AgSbO2 (C2/m)

AgSbO2 was modelled from AgBiO2 (P4mm; itself made from PbO by substitution) by relaxing it anew from a structure of space group C2/m, then replacing Bi by Sb.

Method
PBEsol: plane-wave DFT (VASP), gave the structure
HSE06@PBE: hybrid DFT (GPAW), at the PBEsol geometry
SevenNet-0: machine-learned potential, relaxed for itself

Computing times, on virtual CPUs of a shared server
Method | k-points | One run
PBEsol (VASP) | 8×8×4 | not given
TPSS (VASP) | 8×8×4 | not given
HSE06@PBE (GPAW) | 4×4×2 | 6.3 min on 4 CPUs
SevenNet-0 | n/a | under 1 s on 1 CPU
One run is the wall time to compute the 8-atom cell from scratch, at fixed geometry with those k-points, plus any analysis of its bands, orbitals and charges, which differs between methods.

An atom moved by 0.8 Å as the cell relaxed, so its bonds may not be those that it was built with. In PBEsol, the conduction edge lies off the points of symmetry and was only roughly located, which at times puts the electron mass 10% or more off.

Structure
Monoclinic, C2/m (No. 12), with a = 12.175 Å, b = 3.274 Å, c = 6.744 Å, β = 94.8°
O 4i (0.3275, 0, 0.457), 4i (0.1268, 0, 0.219)
Ag 2a (0, 0, 0), 2d (0, 1/2, 1/2)
Sb 4i (0.2627, 0, 0.729)

Sb has 5 O at 2.06 to 2.29 Å.

Stability
At 0 K, SevenNet-0 finds it unstable, with imaginary vibration at the zone centre (down to 27i cm⁻¹).

Properties
Property | Method and value
Band gap (eV) | PBEsol gives 1.63, HSE06@PBE gives 2.70
Formation energy (eV/atom) | PBEsol gives −0.859, SevenNet-0 gives −0.860
Volume per atom (Å³) | PBEsol gives 16.74, SevenNet-0 gives 18.16
Harmonic-mean electron mass (m_e) | PBEsol gives 0.721
Harmonic-mean hole mass (m_e) | PBEsol gives 1.00

In PBEsol the gap is indirect; the valence edge is mainly O p and Ag d; the conduction edge is mainly Sb p, O p and Ag d. Local-orbital AM05 in the program SIESTA disagrees on the harmonic-mean hole mass, giving 1.37 m_e.